Tetragonal Rb2CrF4 from first principles

This crystal was derived from Rb2CrCl4 (I4/mmm) by replacing Cl by F.

Structure relaxed by r2SCAN in our DFT code. Relaxed separately: PBEsol (our DFT code), r2SCAN+rVV10 (our DFT code) and the hybrid HSE06 (our DFT code).

Computing times, on virtual CPUs of a shared AMD EPYC server
Method | k-points | One run
r2SCAN (our DFT code) | 10×10×10 | 2 min on 1 CPU
PBEsol (our DFT code) | 10×10×10 | 69 s on 1 CPU
OFR2 (VASP) | 10×10×10 | not given
r2SCAN+rVV10 (our DFT code) | 10×10×10 | 68 s on 1 CPU
HSE06 (our DFT code) | 8×8×8 | 36 s on 12 CPUs
PBEsol+DMFT (w2dynamics) | 8×8×8 | not given
One run is the wall time to compute the 7-atom cell from scratch, at fixed geometry with those k-points, plus any analysis of its bands, orbitals and charges, which differs between methods. DMFT's k-points and times are for primitive cells, which can have fewer atoms, and one run covers its bands and all the iterations of its loop.

A machine-learned potential finds that this structure, once disturbed, distorts and gains at least 14 meV per atom. r2SCAN often misses the gap of magnetic compounds like this one. The density of states is a broadened average over interpolated bands, and can be 20% or more from the value at the Fermi level itself. Bulk Rb2CrF4 was computed with parallel spins. At its relaxed geometry under PBEsol, the lower of two antiparallel starts ends within 15 meV per magnetic atom, so the true order is left open.

Property | r2SCAN | PBEsol | r2SCAN+rVV10 | HSE06
Formation energy (eV/atom) | −2.880 | −2.517 | −2.914 | −2.821
Spin moment per atom (μB) | 0.57 | 0.57 | 0.57 | 0.57
Volume per atom (Å³) | 17.63 | 17.21 | 17.25 | 18.21
Bulk modulus (GPa) | n/a | 42 | n/a | n/a
Density of states at E_F (states/eV per atom) | 0.11 | 0.14 | 0.11 | n/a
Shear modulus (GPa) | n/a | 16 | n/a | n/a
Debye temperature from elasticity (K) | n/a | 257 | n/a | n/a
Highest phonon at Γ (cm⁻¹) | 438 | 406 | n/a | 437

It has no band gap in r2SCAN, and the states at the Fermi level are mainly Cr d. Dynamical mean-field theory (PBEsol+DMFT in w2dynamics; U = 5.7 eV and J = 0.7 eV on Cr d; a static U of 12 eV on F p) describes the paramagnet at 600 K. Such results depend on U and J, and a gap is typically 0.6 eV off. The paramagnet is an insulator, whose states are 92% Cr d just below the gap and 92% just above. It has a gap of about 3.1 eV and unscreened d moments of up to 3.9 μB.

At 0 K, r2SCAN finds no imaginary vibration at the zone centre.

The crystal is tetragonal (I4/mmm). Its primitive cell in extended XYZ format, in Å:
7
Lattice="0 -4.2909 0 -4.2909 0 0 2.1455 -2.1455 -6.703" pbc="T T T"
F 0 -2.145 0
F -2.145 0 0
F -2.145 -2.145 -4.712
F 0 -4.291 -1.991
Cr 0 0 0
Rb -2.145 -2.145 -1.92
Rb 0 -4.291 -4.783